Relaxed structures: Sc2TiAlO

In Sc2TiAlO, every Al atom was replaced by Ga or In. Each began in the structure of Sc2TiAlO, and the atoms and the lattice relaxed within its symmetry.

Sc2TiAlO (P4/mmm), relaxed in PBEsol (our DFT code):
{"group": "P4/mmm", "cell": {"a": 4.355, "c": 4.052}, "sites": [["Al", "1c", 0.5, 0.5, 0], ["O", "1b", 0, 0, 0.5], ["Sc", "2e", 0, 0.5, 0.5], ["Ti", "1a", 0, 0, 0]]}

Sc2TiAlO (P4/mmm), relaxed in OFR2 (VASP):
{"group": "P4/mmm", "cell": {"a": 4.378, "c": 4.054}, "sites": [["Al", "1c", 0.5, 0.5, 0], ["O", "1b", 0, 0, 0.5], ["Sc", "2e", 0, 0.5, 0.5], ["Ti", "1a", 0, 0, 0]]}

Sc2TiAlO (P4/mmm), relaxed in TM (VASP):
{"group": "P4/mmm", "cell": {"a": 4.392, "c": 4.079}, "sites": [["Al", "1c", 0.5, 0.5, 0], ["O", "1b", 0, 0, 0.5], ["Sc", "2e", 0, 0.5, 0.5], ["Ti", "1a", 0, 0, 0]]}

Sc2TiAlO (P4/mmm), relaxed in HSE06 (our DFT code):
{"group": "P4/mmm", "cell": {"a": 4.406, "c": 4.031}, "sites": [["Al", "1c", 0.5, 0.5, 0], ["O", "1b", 0, 0, 0.5], ["Sc", "2e", 0, 0.5, 0.5], ["Ti", "1a", 0, 0, 0]]}

Sc2TiGaO (P4/mmm), spin-polarized, relaxed in PBEsol (our DFT code):
{"group": "P4/mmm", "cell": {"a": 4.33, "c": 4.02}, "sites": [["Ga", "1c", 0.5, 0.5, 0], ["O", "1b", 0, 0, 0.5], ["Sc", "2e", 0, 0.5, 0.5], ["Ti", "1a", 0, 0, 0]]}

Sc2TiGaO (P4/mmm), spin-polarized, relaxed in TM (VASP):
{"group": "P4/mmm", "cell": {"a": 4.383, "c": 4.037}, "sites": [["Ga", "1c", 0.5, 0.5, 0], ["O", "1b", 0, 0, 0.5], ["Sc", "2e", 0, 0.5, 0.5], ["Ti", "1a", 0, 0, 0]]}

Sc2TiGaO (P4/mmm), spin-polarized, relaxed in HSE06 (our DFT code):
{"group": "P4/mmm", "cell": {"a": 4.426, "c": 4.002}, "sites": [["Ga", "1c", 0.5, 0.5, 0], ["O", "1b", 0, 0, 0.5], ["Sc", "2e", 0, 0.5, 0.5], ["Ti", "1a", 0, 0, 0]]}

Sc2TiInO (P4/mmm), spin-polarized, relaxed in TM (VASP):
{"group": "P4/mmm", "cell": {"a": 4.483, "c": 4.114}, "sites": [["In", "1c", 0.5, 0.5, 0], ["O", "1b", 0, 0, 0.5], ["Sc", "2e", 0, 0.5, 0.5], ["Ti", "1a", 0, 0, 0]]}

Sc2TiInO (P4/mmm), held on the lattice of Sc2TiAlO, spin-polarized, relaxed in r2SCAN (our DFT code):
{"group": "P4/mmm", "cell": {"a": 4.395, "c": 4.072}, "sites": [["In", "1c", 0.5, 0.5, 0], ["O", "1b", 0, 0, 0.5], ["Sc", "2e", 0, 0.5, 0.5], ["Ti", "1a", 0, 0, 0]]}

Sc2TiInO (P4/mmm), held on the lattice of Sc2TiAlO, spin-polarized, relaxed in PBEsol (our DFT code):
{"group": "P4/mmm", "cell": {"a": 4.355, "c": 4.052}, "sites": [["In", "1c", 0.5, 0.5, 0], ["O", "1b", 0, 0, 0.5], ["Sc", "2e", 0, 0.5, 0.5], ["Ti", "1a", 0, 0, 0]]}

Sc2TiInO (P4/mmm), held on the lattice of Sc2TiAlO, spin-polarized, relaxed in TM (VASP):
{"group": "P4/mmm", "cell": {"a": 4.393, "c": 4.078}, "sites": [["In", "1c", 0.5, 0.5, 0], ["O", "1b", 0, 0, 0.5], ["Sc", "2e", 0, 0.5, 0.5], ["Ti", "1a", 0, 0, 0]]}

Sc2TiInO (P4/mmm), held on the lattice of Sc2TiAlO, spin-polarized, relaxed in HSE06 (our DFT code):
{"group": "P4/mmm", "cell": {"a": 4.406, "c": 4.031}, "sites": [["In", "1c", 0.5, 0.5, 0], ["O", "1b", 0, 0, 0.5], ["Sc", "2e", 0, 0.5, 0.5], ["Ti", "1a", 0, 0, 0]]}
